Monoclinic PdPt2Al4 from first principles

PdPt2Al4 was built from IrPt2Ge4 (C2/m) by replacing Ge by Al, then replacing Ir by Pd.

We optimised the atoms and lattice with plane-wave PBEsol in VASP, keeping the symmetry. For comparison we relaxed it with the machine-learned potential SevenNet-0.

Computing times, on virtual CPUs of a shared Intel Xeon server
Method | k-points | One run
PBEsol (VASP) | 12×7×12 | 91 s on 4 CPUs
r2SCAN (VASP) | 12×7×12 | 5.5 min on 6 CPUs
SevenNet-0 | n/a | under 1 s on 1 CPU
One run is the wall time to compute the 7-atom cell from scratch, at fixed geometry with those k-points, plus any analysis of its bands, orbitals and charges, which differs between methods.

The density of states is a broadened average over interpolated bands, and can be 20% or more from the value at the Fermi level itself.

The crystal is monoclinic (C2/m). Its primitive cell in POSCAR format:
PdPt2Al4
1.0
0 2.8916 0
-3.057 0 5.5907
6.6841 -1.4458 -0.0216
Al Pd Pt
4 1 2
Direct
0.0888 0.4523 0.1775
0.9112 0.5477 0.8225
0.366 0.0938 0.732
0.634 0.9062 0.268
0 0 0
0.2406 0.2881 0.4813
0.7594 0.7119 0.5187

Property | PBEsol | SevenNet-0
Formation energy (eV/atom) | −0.711 | −0.825
Volume per atom (Å³) | 15.41 | 16.15
Bulk modulus (GPa) | n/a | 111
Density of states at E_F (states/eV per atom) | 0.36 | n/a

It has no band gap in PBEsol.

At 0 K, SevenNet-0 finds no imaginary vibration in a supercell of 14 atoms.